Computed properties of TaPtAs2Cl2 (Pm)

This crystal was modelled from TaPtAs2Br2 (Pm; itself made from PtSe2 by substitution) by replacing Br by Cl.

GPAW relaxed the cell in PBE+D3(BJ), with GPAW's PBE PAW data sets, plane waves to 500 eV, Gaussian smearing of 0.1 eV, D3(BJ) dispersion.

Computing times, on virtual CPUs of a shared server
Method | k-points | One run
PBE+D3(BJ) (GPAW) | 5×11×7 | 3.9 min on 4 CPUs
One run is the wall time to compute the 6-atom cell from scratch, at fixed geometry with those k-points, plus any analysis of its bands, orbitals and charges, which differs between methods.

A machine-learned potential finds that this structure, once disturbed, distorts and gains at least 6 meV per atom. The density of states is a broadened average over interpolated bands, and can be 20% or more from the value at the Fermi level itself.

Property | PBE+D3(BJ)
Formation energy (eV/atom) | −0.450
Volume per atom (Å³) | 20.69
Density of states at E_F (states/eV per atom) | 0.29

It has no band gap in PBE+D3(BJ), and the states at the Fermi level are mainly Ta d, Pt d and As p. Local-orbital LDA in the program SIESTA disagrees on the formation energy, giving −0.580 eV/atom.

The crystal is monoclinic (Pm). Its primitive cell in POSCAR format:
TaPtAs2Cl2
1.0
0 3.284 -6.8457
3.1107 0 0
0 -5.8838 0.1142
As Cl Ta Pt
2 2 1 1
Direct
0.7859 0 0.5139
0.6976 0.5 0.0672
0.2074 0.5 0.9317
0.3281 0 0.5294
0.0571 0.5 0.4549
0.9239 0 0.0029